Relaxed structures: RuFe2Ni3

Films of RuFe2Ni3 with (110) faces were cut to different thicknesses. Each has the bulk's composition, and bare surfaces. The in-plane lattice was held at the bulk's, and all atoms relaxed.

RuFe2Ni3 (P4/mmm), spin-polarized, relaxed in PBEsol (VASP):
{"group": "P4/mmm", "cell": {"a": 2.501, "c": 10.774}, "sites": [["Fe", "2g", 0, 0, 0.3387], ["Ni", "1d", 0.5, 0.5, 0.5], ["Ni", "2h", 0.5, 0.5, 0.174], ["Ru", "1a", 0, 0, 0]]}

The (110) surface of RuFe2Ni3 (P4/mmm), 3.5 Å film, spin-polarized, relaxed in PBEsol (VASP):
12
Lattice="10.7743 0 0 0 3.5376 0 0 0 14.7688" pbc="T T F"
Fe 3.668 1.769 6.515
Fe 7.106 1.769 6.515
Ni 1.933 0 6.598
Ni 5.387 0 6.581
Ni 8.841 0 6.598
Ru 0 1.769 6.63
Ru 0 0 8.139
Ni 1.933 1.769 8.171
Ni 5.387 1.769 8.188
Ni 8.841 1.769 8.171
Fe 3.668 0 8.254
Fe 7.106 0 8.254

The (110) surface of RuFe2Ni3 (P4/mmm), 5.3 Å film, spin-polarized, relaxed in PBEsol (VASP):
18
Lattice="10.7743 0 0 0 3.5376 0 0 0 16.5376" pbc="T T F"
Ru 0 1.769 6.488
Fe 3.619 1.769 6.548
Fe 7.155 1.769 6.548
Ni 1.874 0 6.616
Ni 5.387 0 6.592
Ni 8.9 0 6.616
Ru 0 0 8.269
Fe 3.646 0 8.269
Fe 7.129 0 8.269
Ni 1.858 1.769 8.269
Ni 5.387 1.769 8.269
Ni 8.916 1.769 8.269
Ni 1.874 0 9.921
Ni 5.387 0 9.945
Ni 8.9 0 9.921
Ru 0 1.769 10.049
Fe 3.619 1.769 9.99
Fe 7.155 1.769 9.99

The (110) surface of RuFe2Ni3 (P4/mmm), 7.1 Å film, spin-polarized, relaxed in PBEsol (VASP):
24
Lattice="10.7743 0 0 0 3.5376 0 0 0 18.3063" pbc="T T F"
Ru 0 1.769 6.478
Ni 1.887 0 6.603
Ni 5.387 0 6.605
Ni 8.887 0 6.603
Fe 3.628 1.769 6.568
Fe 7.147 1.769 6.568
Ru 0 0 8.176
Fe 3.636 0 8.275
Fe 7.139 0 8.275
Ni 1.845 1.769 8.28
Ni 5.387 1.769 8.276
Ni 8.929 1.769 8.28
Ni 1.845 0 10.026
Ni 5.387 0 10.03
Ni 8.929 0 10.026
Fe 3.636 1.769 10.031
Fe 7.139 1.769 10.031
Ru 0 1.769 10.131
Fe 3.628 0 11.739
Fe 7.147 0 11.739
Ni 1.887 1.769 11.704
Ni 5.387 1.769 11.702
Ni 8.887 1.769 11.704
Ru 0 0 11.828
